Relaxed structures: ZrTaCSi

Hydrostatic pressure was applied to ZrTaCSi. The atoms and the lattice relaxed at each pressure.

ZrTaCSi (R3m), at 3 GPa, relaxed in PBE (VASP):
{"group": "R3m", "cell": {"a": 3.207, "c": 20.03}, "sites": [["C", "3a", 0, 0, 0.2457], ["Si", "3a", 0, 0, 0.7544], ["Ta", "3a", 0, 0, 0.5208], ["Zr", "3a", 0, 0, 0.9791]]}

ZrTaCSi (R3m), at 6 GPa, relaxed in PBE (VASP):
{"group": "R3m", "cell": {"a": 3.19, "c": 19.929}, "sites": [["C", "3a", 0, 0, 0.2458], ["Si", "3a", 0, 0, 0.7543], ["Ta", "3a", 0, 0, 0.5206], ["Zr", "3a", 0, 0, 0.9794]]}

ZrTaCSi (R3m), at 9 GPa, relaxed in PBE (VASP):
{"group": "R3m", "cell": {"a": 3.174, "c": 19.838}, "sites": [["C", "3a", 0, 0, 0.7541], ["Si", "3a", 0, 0, 0.2459], ["Ta", "3a", 0, 0, 0.4797], ["Zr", "3a", 0, 0, 0.0203]]}
